Relaxed structures: TiMoN2

Films of TiMoN2 with (11-20) faces were cut to different thicknesses. Each has the bulk's composition, and bare surfaces. The in-plane lattice was held at the bulk's, and all atoms relaxed.

TiMoN2 (P-6m2), relaxed in LDA (Quantum ESPRESSO):
{"group": "P-6m2", "cell": {"a": 2.849, "c": 5.305}, "sites": [["Mo", "1c", "1/3", "2/3", 0], ["N", "2g", 0, 0, 0.2492], ["Ti", "1f", "2/3", "1/3", 0.5]]}

The (11-20) surface of TiMoN2 (P-6m2), 4.3 Å film, relaxed in LDA (Quantum ESPRESSO):
12
Lattice="5.3053 0 0 0 4.9346 0 0 0 15.853" pbc="T T F"
N 1.308 2.486 6.555
N 3.997 2.486 6.555
Ti 2.653 3.85 6.601
Mo 0 1.049 6.715
Ti 2.653 1.57 7.926
Mo 0 3.462 7.926
N 1.415 4.883 7.926
N 3.891 4.883 7.926
Mo 0 1.049 9.138
N 1.308 2.486 9.298
N 3.997 2.486 9.298
Ti 2.653 3.85 9.252

The (11-20) surface of TiMoN2 (P-6m2), 5.7 Å film, relaxed in LDA (Quantum ESPRESSO):
16
Lattice="5.3053 0 0 0 4.9346 0 0 0 17.2795" pbc="T T F"
N 1.312 2.491 6.522
N 3.993 2.491 6.522
Ti 2.653 3.864 6.598
Mo 0 1.035 6.669
Ti 2.653 1.574 7.876
Mo 0 3.373 7.898
N 1.346 4.922 7.913
N 3.96 4.922 7.913
Mo 0 0.906 9.382
N 1.346 2.455 9.366
N 3.96 2.455 9.366
Ti 2.653 4.042 9.404
Mo 0 3.503 10.611
Ti 2.653 1.397 10.682
N 1.312 0.024 10.758
N 3.993 0.024 10.758

The (11-20) surface of TiMoN2 (P-6m2), 7.1 Å film, relaxed in LDA (Quantum ESPRESSO):
20
Lattice="5.3053 0 0 0 4.9346 0 0 0 18.7059" pbc="T T F"
N 1.304 2.498 6.512
N 4.001 2.498 6.512
Mo 0 1.029 6.649
Ti 2.653 3.868 6.593
Ti 2.653 1.608 7.874
Mo 0 3.373 7.901
N 1.329 4.931 7.92
N 3.976 4.931 7.92
Mo 0 0.799 9.353
N 1.321 2.448 9.353
N 3.984 2.448 9.353
Ti 2.653 4.044 9.353
Ti 2.653 1.608 10.832
Mo 0 3.373 10.805
N 1.329 4.931 10.786
N 3.976 4.931 10.786
Mo 0 1.029 12.057
Ti 2.653 3.868 12.113
N 1.304 2.498 12.194
N 4.001 2.498 12.194

The (11-20) surface of TiMoN2 (P-6m2), 8.6 Å film, relaxed in LDA (Quantum ESPRESSO):
24
Lattice="5.3053 0 0 0 4.9346 0 0 0 20.1324" pbc="T T F"
N 1.308 2.501 6.506
N 3.997 2.501 6.506
Ti 2.653 3.876 6.595
Mo 0 1.031 6.669
Ti 2.653 1.615 7.85
Mo 0 3.378 7.89
N 1.328 4.933 7.929
N 3.978 4.933 7.929
Mo 0 0.808 9.382
N 1.324 2.443 9.359
N 3.982 2.443 9.359
Ti 2.653 4.078 9.35
Ti 2.653 1.611 10.782
Mo 0 3.275 10.751
N 1.324 4.911 10.773
N 3.982 4.911 10.773
Mo 0 0.911 12.242
N 1.328 2.466 12.203
N 3.978 2.466 12.203
Ti 2.653 4.082 12.282
Ti 2.653 1.409 13.537
Mo 0 3.498 13.463
N 1.308 0.034 13.626
N 3.997 0.034 13.626
